Relaxed structures: InAlN2

One point defect at a time was put into InAlN2: Al vacancy (site 1 of 3); Cu interstitial. The perfect cell has 36 atoms. Its lattice was held, and the atoms relaxed.

A neutral Al vacancy (site 1 of 3) in InAlN2 (P3m1), 36-atom cell, spin-polarized, relaxed in PBEsol (GPAW):
{"group": "P31m", "cell": {"a": 5.748, "c": 16.247}, "sites": [["Al", "1a", 0, 0, 0.186], ["Al", "2b", "1/3", "2/3", 0.1841], ["Al", "2b", "1/3", "2/3", 0.4792], ["Al", "3c", 0, 0.3352, 0.3325], ["In", "1a", 0, 0, 0.8287], ["In", "2b", "1/3", "2/3", 0.8332], ["In", "3c", 0, 0.3315, 0.0165], ["In", "3c", 0, 0.3381, 0.6463], ["N", "1a", 0, 0, 0.069], ["N", "1a", 0, 0, 0.3506], ["N", "1a", 0, 0, 0.6968], ["N", "2b", "1/3", "2/3", 0.0674], ["N", "2b", "1/3", "2/3", 0.3623], ["N", "2b", "1/3", "2/3", 0.7039], ["N", "3c", 0, 0.3298, 0.8852], ["N", "3c", 0, 0.3349, 0.2147], ["N", "3c", 0, 0.4152, 0.5206]]}

A neutral Cu interstitial in InAlN2 (P3m1), 36-atom cell, relaxed in PBEsol (GPAW):
{"group": "P31m", "cell": {"a": 5.748, "c": 16.247}, "sites": [["Al", "3c", 0, 0.3335, 0.1825], ["Al", "3c", 0, 0.3503, 0.4748], ["Al", "3c", 0, 0.6678, 0.3289], ["Cu", "1a", 0, 0, 0.557], ["In", "3c", 0, 0.334, 0.8388], ["In", "3c", 0, 0.6617, 0.6568], ["In", "3c", 0, 0.6669, 0.0188], ["N", "3c", 0, 0.3335, 0.7074], ["N", "3c", 0, 0.3336, 0.0683], ["N", "3c", 0, 0.3353, 0.3606], ["N", "3c", 0, 0.6673, 0.2143], ["N", "3c", 0, 0.6674, 0.8885], ["N", "3c", 0, 0.6686, 0.5082]]}
